Computed properties of WMoO6 (P4cc)

The starting structure is that of WO3 (P4/ncc), with half of the W replaced by Mo in one ordered arrangement.

Method
PBEsol: plane-wave DFT (Quantum ESPRESSO), gave the structure
HSE06@PBE: hybrid DFT (GPAW), at the PBEsol geometry
SevenNet-0: machine-learned potential, relaxed for itself
r2SCAN: meta-GGA DFT (VASP), at the PBEsol geometry

Computing times, on virtual CPUs of a shared server
Method | k-points | One run
PBEsol (Quantum ESPRESSO) | 5×5×3 | 3.2 min on 4 CPUs
r2SCAN (VASP) | 5×5×3 | not given
HSE06@PBE (GPAW) | 3×3×2 | not given
SevenNet-0 | n/a | under 1 s on 1 CPU
One run is the wall time to compute the 16-atom cell from scratch, at fixed geometry with those k-points, plus any analysis of its bands, orbitals and charges, which differs between methods.

Spin-orbit coupling is left out of the properties listed below, though the crystal holds W.

Properties
Band gap (eV): PBEsol gives 0.81, HSE06@PBE gives 2.46, r2SCAN gives 1.10
Formation energy (eV/atom): PBEsol gives −2.084
Volume per atom (Å³): PBEsol gives 13.42, SevenNet-0 gives 14.36

In PBEsol the gap is nearly direct; the valence edge is mainly O p; the conduction edge is mainly Mo d and W d.

Stability
At 0 K, SevenNet-0 finds it unstable, with imaginary vibration at the zone centre (down to 59i cm⁻¹).

Structure
The crystal is tetragonal (P4cc). Its primitive cell in extended XYZ format, in Å:
16
Lattice="-5.197 0 0 0 -5.197 0 0 0 7.9492" pbc="T T T"
O -1.553 -4.162 5.963
O -4.162 -1.553 1.988
O -1.553 -1.035 1.988
O -1.035 -3.644 1.988
O -4.162 -3.644 5.963
O -3.644 -1.035 5.963
O -1.035 -1.553 5.963
O -3.644 -4.162 1.988
O 0 0 7.915
O -2.599 -2.599 4.03
O 0 0 3.941
O -2.599 -2.599 0.056
Mo 0 0 1.681
Mo 0 0 5.656
W -2.599 -2.599 2.268
W -2.599 -2.599 6.242

Mo has 6 O at 1.72 to 2.26 Å; W has 6 O at 1.76 to 2.21 Å.